Relaxed structures: Ti4InAlC2

In Ti4InAlC2, one C atom in 8 was replaced by B, N or S. All runs used one cell of 32 atoms, in which the atoms and the lattice relaxed.

Ti4InAlC2 (P-6m2), relaxed in PBEsol (Quantum ESPRESSO):
{"group": "P-6m2", "cell": {"a": 3.074, "c": 13.824}, "sites": [["Al", "1b", 0, 0, 0.5], ["C", "2h", "1/3", "2/3", 0.2547], ["In", "1e", "2/3", "1/3", 0], ["Ti", "2g", 0, 0, 0.1747], ["Ti", "2i", "2/3", "1/3", 0.3367]]}

B substituting for C in Ti4InAlC2 (P-6m2), 1 in 8, relaxed in PBEsol (Quantum ESPRESSO):
{"group": "P3m1", "cell": {"a": 6.167, "c": 13.868}, "sites": [["Al", "1c", "2/3", "1/3", 0.4982], ["Al", "3d", 0.1677, 0.3354, 0.4997], ["B", "1a", 0, 0, 0.745], ["C", "1a", 0, 0, 0.2548], ["C", "3d", 0.5, 0.0001, 0.2546], ["C", "3d", 0.5, 0.0001, 0.7454], ["In", "1b", "1/3", "2/3", 0.0019], ["In", "3d", 0.3338, 0.1669, 0.0004], ["Ti", "1b", "1/3", "2/3", 0.336], ["Ti", "1b", "1/3", "2/3", 0.6638], ["Ti", "1c", "2/3", "1/3", 0.1752], ["Ti", "1c", "2/3", "1/3", 0.825], ["Ti", "3d", 0.1665, 0.3331, 0.1751], ["Ti", "3d", 0.1702, 0.3404, 0.8266], ["Ti", "3d", 0.3332, 0.1666, 0.3363], ["Ti", "3d", 0.3415, 0.1708, 0.662]]}

N substituting for C in Ti4InAlC2 (P-6m2), 1 in 8, relaxed in PBEsol (Quantum ESPRESSO):
{"group": "P3m1", "cell": {"a": 6.137, "c": 13.778}, "sites": [["Al", "1c", "2/3", "1/3", 0.5009], ["Al", "3d", 0.1661, 0.3322, 0.5002], ["C", "1a", 0, 0, 0.2547], ["C", "3d", 0.0001, 0.5, 0.2548], ["C", "3d", 0.5, 0, 0.7452], ["In", "1b", "1/3", "2/3", 0.9989], ["In", "3d", 0.3329, 0.1664, 0.9998], ["N", "1a", 0, 0, 0.7452], ["Ti", "1b", "1/3", "2/3", 0.3374], ["Ti", "1b", "1/3", "2/3", 0.6626], ["Ti", "1c", "2/3", "1/3", 0.1744], ["Ti", "1c", "2/3", "1/3", 0.8257], ["Ti", "3d", 0.1657, 0.3313, 0.8247], ["Ti", "3d", 0.1667, 0.3335, 0.1744], ["Ti", "3d", 0.3309, 0.1654, 0.6637], ["Ti", "3d", 0.3333, 0.1667, 0.3371]]}

S substituting for C in Ti4InAlC2 (P-6m2), 1 in 8, relaxed in PBEsol (Quantum ESPRESSO):
{"group": "P3m1", "cell": {"a": 6.213, "c": 13.814}, "sites": [["Al", "1c", "2/3", "1/3", 0.4951], ["Al", "3d", 0.1685, 0.337, 0.4988], ["C", "1a", 0, 0, 0.2551], ["C", "3d", 0.5001, 0.0001, 0.2548], ["C", "3d", 0.5002, 0.0003, 0.7449], ["In", "1b", "1/3", "2/3", 0.006], ["In", "3d", 0.3339, 0.1669, 0.0009], ["S", "1a", 0, 0, 0.745], ["Ti", "1b", "1/3", "2/3", 0.3361], ["Ti", "1b", "1/3", "2/3", 0.6619], ["Ti", "1c", "2/3", "1/3", 0.1756], ["Ti", "1c", "2/3", "1/3", 0.8261], ["Ti", "3d", 0.1663, 0.3325, 0.1755], ["Ti", "3d", 0.1791, 0.3582, 0.8301], ["Ti", "3d", 0.3328, 0.1664, 0.3367], ["Ti", "3d", 0.3563, 0.1781, 0.658]]}
